Relaxed structures: Co2GeSi

A uniaxial stress strained Co2GeSi along [100]. Positive strain is tensile. The atoms and the rest of the lattice relaxed, so that the only stress is the imposed one.

Co2GeSi (P21), -1.5% uniaxial strain along [100], relaxed in r2SCAN (VASP):
{"group": "P2_1", "cell": {"a": 4.41, "b": 4.498, "c": 4.512, "beta": 90.53}, "sites": [["Co", "2a", 0.1386, 0.1419, 0.8852], ["Co", "2a", 0.3537, 0.86, 0.3974], ["Ge", "2a", 0.3408, 0.6568, 0.9061], ["Si", "2a", 0.1548, 0.3413, 0.4134]]}

Co2GeSi (P21), -1.5% uniaxial strain along [100], relaxed in PBEsol (VASP):
{"group": "P2_1", "cell": {"a": 4.408, "b": 4.496, "c": 4.508, "beta": 90.5}, "sites": [["Co", "2a", 0.1391, 0.1424, 0.8857], ["Co", "2a", 0.3533, 0.8595, 0.3977], ["Ge", "2a", 0.3411, 0.657, 0.9064], ["Si", "2a", 0.1553, 0.3412, 0.4128]]}

Co2GeSi (P21), -0.75% uniaxial strain along [100], relaxed in r2SCAN (VASP):
{"group": "P2_1", "cell": {"a": 4.443, "b": 4.488, "c": 4.501, "beta": 90.54}, "sites": [["Co", "2a", 0.1381, 0.1421, 0.8854], ["Co", "2a", 0.3538, 0.86, 0.3972], ["Ge", "2a", 0.3403, 0.6567, 0.9059], ["Si", "2a", 0.1551, 0.3412, 0.4131]]}

Co2GeSi (P21), -0.75% uniaxial strain along [100], relaxed in PBEsol (VASP):
{"group": "P2_1", "cell": {"a": 4.441, "b": 4.486, "c": 4.497, "beta": 90.52}, "sites": [["Co", "2a", 0.1386, 0.1425, 0.886], ["Co", "2a", 0.3535, 0.8594, 0.3976], ["Ge", "2a", 0.3407, 0.6569, 0.9063], ["Si", "2a", 0.1556, 0.3411, 0.4125]]}

Co2GeSi (P21), +0.75% uniaxial strain along [100], relaxed in r2SCAN (VASP):
{"group": "P2_1", "cell": {"a": 4.48, "b": 4.468, "c": 4.511, "beta": 90.57}, "sites": [["Co", "2a", 0.1144, 0.3578, 0.8632], ["Co", "2a", 0.3966, 0.14, 0.3543], ["Ge", "2a", 0.0946, 0.8434, 0.6608], ["Si", "2a", 0.4123, 0.6589, 0.1559]]}

Co2GeSi (P21), +0.75% uniaxial strain along [100], relaxed in PBEsol (VASP):
{"group": "P2_1", "cell": {"a": 4.475, "b": 4.466, "c": 4.508, "beta": 90.55}, "sites": [["Co", "2a", 0.1138, 0.3572, 0.8627], ["Co", "2a", 0.397, 0.1406, 0.3539], ["Ge", "2a", 0.0942, 0.8432, 0.6603], ["Si", "2a", 0.4117, 0.659, 0.1564]]}

Co2GeSi (P21), +1.5% uniaxial strain along [100], relaxed in r2SCAN (VASP):
{"group": "P2_1", "cell": {"a": 4.47, "b": 4.458, "c": 4.544, "beta": 90.58}, "sites": [["Co", "2a", 0.1145, 0.3577, 0.8639], ["Co", "2a", 0.3962, 0.1399, 0.3545], ["Ge", "2a", 0.0949, 0.8434, 0.6614], ["Si", "2a", 0.4118, 0.659, 0.1564]]}

Co2GeSi (P21), +1.5% uniaxial strain along [100], relaxed in PBEsol (VASP):
{"group": "P2_1", "cell": {"a": 4.466, "b": 4.457, "c": 4.542, "beta": 90.56}, "sites": [["Co", "2a", 0.1138, 0.3571, 0.8633], ["Co", "2a", 0.3967, 0.1405, 0.3541], ["Ge", "2a", 0.0945, 0.8432, 0.6608], ["Si", "2a", 0.4112, 0.6591, 0.1568]]}

Co2GeSi (P21), +1.5% uniaxial strain along [100], other dimensions held, relaxed in r2SCAN (VASP):
{"group": "P2_1", "cell": {"a": 4.49, "b": 4.478, "c": 4.544, "beta": 90.56}, "sites": [["Co", "2a", 0.1154, 0.3585, 0.8644], ["Co", "2a", 0.3958, 0.1392, 0.3551], ["Ge", "2a", 0.0947, 0.8432, 0.6615], ["Si", "2a", 0.4123, 0.6592, 0.1565]]}

Co2GeSi (P21), +1.5% uniaxial strain along [100], other dimensions held, relaxed in PBEsol (VASP):
{"group": "P2_1", "cell": {"a": 4.486, "b": 4.476, "c": 4.542, "beta": 90.54}, "sites": [["Co", "2a", 0.1147, 0.3578, 0.8638], ["Co", "2a", 0.3963, 0.1399, 0.3546], ["Ge", "2a", 0.0943, 0.843, 0.6609], ["Si", "2a", 0.4117, 0.6592, 0.1569]]}
